Relaxed structures: Ba2CaAs2

Biaxial strain was applied to Ba2CaAs2 in the (001) plane. Positive strain is tensile. The atoms and the rest of the lattice relaxed, so that the only stress is the imposed one.

Ba2CaAs2 (Cmc21), +1.2% biaxial strain in the (001) plane, relaxed in PBEsol:
{"group": "Cmc2_1", "cell": {"a": 4.767, "b": 18.034, "c": 8.142}, "sites": [["As", "4a", 0, 0.0576, 0.9339], ["As", "4a", 0, 0.3249, 0.9956], ["Ba", "4a", 0, 0.2968, 0.3928], ["Ba", "4a", 0, 0.4574, 0.7284], ["Ca", "4a", 0, 0.0949, 0.5833]]}

Ba2CaAs2 (Cmc21), +2.4% biaxial strain in the (001) plane, relaxed in PBEsol:
{"group": "Cmc2_1", "cell": {"a": 4.824, "b": 18.248, "c": 8.028}, "sites": [["As", "4a", 0, 0.0579, 0.9356], ["As", "4a", 0, 0.3258, 0.9934], ["Ba", "4a", 0, 0.2964, 0.3965], ["Ba", "4a", 0, 0.4595, 0.7275], ["Ca", "4a", 0, 0.0954, 0.581]]}

Ba2CaAs2 (Cmc21), +3.6% biaxial strain in the (001) plane, relaxed in PBEsol:
{"group": "Cmc2_1", "cell": {"a": 4.88, "b": 18.462, "c": 7.91}, "sites": [["As", "4a", 0, 0.0581, 0.9373], ["As", "4a", 0, 0.3267, 0.991], ["Ba", "4a", 0, 0.2963, 0.4006], ["Ba", "4a", 0, 0.4615, 0.7266], ["Ca", "4a", 0, 0.0959, 0.5785]]}

Ba2CaAs2 (Cmc21), +3.6% biaxial strain in the (001) plane, other dimensions held, relaxed in PBEsol:
{"group": "Cmc2_1", "cell": {"a": 4.88, "b": 18.462, "c": 8.253}, "sites": [["As", "4a", 0, 0.0564, 0.9326], ["As", "4a", 0, 0.327, 0.9973], ["Ba", "4a", 0, 0.2958, 0.3911], ["Ba", "4a", 0, 0.459, 0.7297], ["Ca", "4a", 0, 0.0947, 0.5833]]}
